FePdCu2 (P4mm)

This crystal was modelled from FeNiCu2 (P4mm) by replacing Ni by Pd.

How was it computed?
We optimised the atoms and lattice with plane-wave r2SCAN in our DFT code, keeping the symmetry. For comparison we relaxed it with the hybrid HSE06 (our DFT code) and PBEsol (our DFT code).

Computing times, on virtual CPUs of a shared AMD EPYC server
Method | k-points | One run
r2SCAN (our DFT code) | 16×16×6 | 1.9 min on 1 CPU
PBEsol (our DFT code) | 16×16×6 | 82 s on 1 CPU
TM (VASP) | 16×16×6 | not given
r2SCAN+rVV10 (our DFT code) | 16×16×6 | 70 s on 1 CPU
HSE06 (our DFT code) | 13×13×5 | 58 s on 8 CPUs
PBEsol+DMFT (w2dynamics) | 24×24×10 | not given
One run is the wall time to compute the 4-atom cell from scratch, at fixed geometry with those k-points, plus any analysis of its bands, orbitals and charges, which differs between methods. DMFT's k-points and times are for primitive cells, which can have fewer atoms, and one run covers its bands and all the iterations of its loop.

r2SCAN tends to overstate a metal's moments. HSE06 tends to make a metal's bands too wide and its moments too large, so a GGA is often nearer to measurement. The density of states is a broadened average over interpolated bands, and can be 20% or more from the value at the Fermi level itself. Bulk FePdCu2 was computed with parallel spins. At its relaxed geometry under PBEsol, the lower of two antiparallel starts ends within 15 meV per magnetic atom, so the true order is left open.

Where are the atoms?
data_FePdCu2
_symmetry_space_group_name_H-M 'P4mm'
_symmetry_Int_Tables_number 99
_cell_length_a 2.675
_cell_length_b 2.675
_cell_length_c 7.053
_cell_angle_alpha 90
_cell_angle_beta 90
_cell_angle_gamma 90
loop_
_atom_site_label
_atom_site_fract_x
_atom_site_fract_y
_atom_site_fract_z
Fe1 0 0 0.9813
Pd1 0.5 0.5 0.2448
Cu1 0 0 0.506
Cu2 0.5 0.5 0.7364

What does the calculation predict?
Property | Method and value
Formation energy (eV/atom) | r2SCAN gives −0.008, HSE06 gives −0.111, PBEsol gives 0.025
Spin moment per atom (μB) | r2SCAN gives 0.82, HSE06 gives 0.88, PBEsol gives 0.75
Volume per atom (Å³) | r2SCAN gives 12.62, HSE06 gives 13.22, PBEsol gives 12.25
Bulk modulus (GPa) | PBEsol gives 178
Density of states at E_F (states/eV per atom) | r2SCAN gives 0.49, HSE06 gives 0.34, PBEsol gives 0.60
Shear modulus (GPa) | PBEsol gives 68

It has no band gap in r2SCAN. It has none in HSE06 either. Dynamical mean-field theory (PBEsol+DMFT in w2dynamics; U = 6.6 eV and J = 0.82 eV on Fe d; U = 5.1 eV and J = 0.7 eV on Pd d) describes the paramagnet at 600 K. Such results depend on U and J. The paramagnet is a metal whose carriers scatter strongly off the large moments of Fe, so no mass enhancement is given. It has unscreened d moments of up to 2.6 μB.

What is known of its stability?
At 0 K, r2SCAN finds no imaginary vibration at the zone centre, though HSE06 finds it unstable, with imaginary vibration at the zone centre (down to 49i cm⁻¹).